Na2HgBr3Cl (Cm)

Na2HgBr3Cl was built from K2HgCl4 (C2/m) by replacing 75% of the Cl by Br in an ordered pattern, then replacing K by Na.

We optimised the atoms and lattice with plane-wave r2SCAN in our DFT code, keeping the symmetry. For comparison we relaxed it with the hybrid HSE06 (our DFT code) and PBEsol (our DFT code).

Computing times, on virtual CPUs of a shared AMD EPYC server
Method | k-points | One run
r2SCAN (our DFT code) | 7×7×7 | 3.1 min on 1 CPU
PBEsol (our DFT code) | 7×7×7 | 2 min on 1 CPU
r2SCAN+SOC (our DFT code) | 7×7×7 | 3.1 min on 2 CPUs
RS-DDH (VASP) | 4×4×4 | not given
HSE06 (our DFT code) | 4×4×4 | 97 s on 2 CPUs
One run is the wall time to compute the 7-atom cell from scratch, at fixed geometry with those k-points, plus any analysis of its bands, orbitals and charges, which differs between methods. One run of RS-DDH (VASP) leaves out the run for its permittivity. Semilocal runs correct the energies, forces and stresses of HSE06 (our DFT code) for a coarse k-mesh, and a single run's time leaves them out.

A machine-learned potential finds that this structure, once disturbed, distorts and gains at least 21 meV per atom. Spin-orbit coupling is left out of the properties listed below, though the crystal holds Hg. The formation energy's elemental references include the Br2 molecule. The HSE06 k-mesh is coarse, which can put its gap about 0.05 eV off.

Property | Method and value
Band gap (eV) | r2SCAN gives 2.33, HSE06 gives 3.24, PBEsol gives 1.77
Formation energy (eV/atom) | r2SCAN gives −1.359, HSE06 gives −1.257, PBEsol gives −1.201
Volume per atom (Å³) | r2SCAN gives 29.89, HSE06 gives 32.63, PBEsol gives 28.80
Harmonic-mean electron mass (m_e) | r2SCAN gives 0.377, HSE06 gives 0.410, PBEsol gives 0.317

In r2SCAN the gap is indirect; the valence edge is mainly Br p. The hybrid RS-DDH in the program VASP disagrees on the band gap, giving 4.12 eV. Local-orbital LDA in the program SIESTA has no result, as it relaxes the parent to another structure. The machine-learned potential MACE-MPA-0 has no result, as it relaxes the crystal to another structure.

At 0 K, r2SCAN finds no imaginary vibration at the zone centre, though PBEsol finds it unstable against strain.

The crystal is monoclinic (Cm). Its primitive cell in POSCAR format:
Na2HgBr3Cl
1.0
0 -4.1653 0
-7.0681 2.0827 0.1366
-2.9101 2.0827 -7.0502
Br Cl Na Hg
3 1 2 1
Direct
0.9819 0.2846 0.6792
0.6854 0.2242 0.1466
0.3146 0.7694 0.8599
0.0082 0.7142 0.3022
0.6528 0.541 0.7647
0.3557 0.4665 0.245
0.0013 0.0002 0.0023